Relaxed structures: Sc7AlN8

One point defect at a time was put into Sc7AlN8: N vacancy (site 2 of 4); N vacancy (site 3 of 4); Sc vacancy (site 1 of 4). The perfect cell has 32 atoms. Its lattice was held, and the atoms relaxed.

A neutral N vacancy (site 2 of 4) in Sc7AlN8 (C2/m), 32-atom cell, relaxed in PBEsol:
31
Lattice="0 -6.2535 0 -6.8304 -1.5634 -0.0058 -0.3665 -1.5634 -8.1052" pbc="T T T"
Al -7.17 -7.829 -8.107
N -5.095 -7.817 -7.614
Sc -2.882 -7.812 -7.108
Sc -2.759 -4.698 -7.096
N -0.681 -4.682 -6.695
N -0.686 -1.57 -6.696
Sc -5.422 -6.289 -6.062
Sc -5.428 -3.091 -6.062
N -3.235 -6.246 -5.595
N -3.238 -3.135 -5.593
Sc -1.088 -6.265 -5.07
Sc -1.067 -3.116 -5.087
N -5.757 -7.814 -4.575
N -5.762 -4.694 -4.571
Sc -3.599 -4.685 -4.081
Sc -3.589 -1.569 -4.058
N -1.424 -4.695 -3.555
N -1.431 -1.56 -3.56
Sc -6.139 -6.247 -3.02
Sc -6.124 -3.133 -2.992
N -3.968 -6.257 -2.501
N -3.972 -3.123 -2.503
Sc -1.784 -6.245 -2.014
Sc -1.8 -3.135 -2.008
N -6.484 -7.824 -1.41
N -6.481 -4.683 -1.419
Sc -4.327 -4.727 -1.044
Sc -4.323 -1.528 -1.043
N -2.121 -4.686 -0.497
N -2.109 -1.567 -0.495
Al -0.119 -1.545 -0.031

A neutral N vacancy (site 3 of 4) in Sc7AlN8 (C2/m), 32-atom cell, relaxed in PBEsol:
31
Lattice="0 -6.2535 0 -6.8304 -1.5634 -0.0058 -0.3665 -1.5634 -8.1052" pbc="T T T"
N -5.078 -7.823 -7.605
N -5.064 -4.682 -7.605
Sc -2.85 -7.773 -7.161
Sc -2.845 -4.736 -7.163
N -0.71 -4.678 -6.682
N -0.71 -1.577 -6.675
Sc -5.391 -6.259 -6.099
Sc -5.489 -3.119 -6.139
N -3.23 -6.253 -5.589
Sc -1.089 -6.247 -5.092
Sc -1 -3.137 -5.077
N -5.752 -7.825 -4.557
N -5.767 -4.682 -4.561
Sc -3.615 -7.773 -4.003
Sc -3.613 -4.732 -4.003
N -1.439 -4.681 -3.567
N -1.443 -1.573 -3.563
Sc -6.135 -6.263 -2.999
Sc -6.112 -3.117 -3.021
N -3.963 -6.25 -2.54
N -3.962 -3.131 -2.536
Sc -1.769 -6.261 -2.008
Sc -1.79 -3.121 -2.037
N -6.497 -7.811 -1.42
N -6.497 -4.695 -1.41
Sc -4.353 -4.682 -1.001
Sc -4.328 -1.57 -0.982
N -2.111 -4.693 -0.488
N -2.108 -1.56 -0.481
Al -6.818 -6.237 -0.021
Al -0.021 -1.578 -0.002

A neutral Sc vacancy (site 1 of 4) in Sc7AlN8 (C2/m), 32-atom cell, spin-polarized, relaxed in PBEsol:
31
Lattice="0 -6.2535 0 -6.8304 -1.5634 -0.0058 -0.3665 -1.5634 -8.1052" pbc="T T T"
N -5.024 -7.812 -7.613
N -5.069 -4.695 -7.607
Sc -2.826 -7.812 -7.182
Sc -2.875 -4.695 -7.071
N -0.696 -4.708 -6.683
N -0.695 -1.553 -6.715
Sc -5.418 -6.258 -6.109
Sc -5.399 -3.121 -6.096
N -3.232 -6.261 -5.555
N -3.244 -3.118 -5.585
Sc -1.062 -3.123 -5.129
Sc -1.089 -6.256 -5.037
N -5.788 -7.827 -4.554
N -5.757 -4.682 -4.577
Sc -3.573 -7.794 -4.013
Sc -3.597 -4.714 -4.001
N -1.431 -4.604 -3.661
N -1.419 -1.647 -3.658
Sc -6.207 -6.287 -2.975
Sc -6.191 -3.096 -2.975
N -4.119 -6.252 -2.556
N -3.943 -3.128 -2.518
Sc -1.783 -3.128 -2.007
N -6.409 -7.822 -1.372
N -6.502 -4.679 -1.429
Sc -4.287 -4.713 -1.015
Sc -4.255 -1.536 -1.013
N -2.094 -4.612 -0.424
N -2.089 -1.642 -0.421
Al -0.029 -1.525 -0.061
Al -0.067 -4.728 -0.048
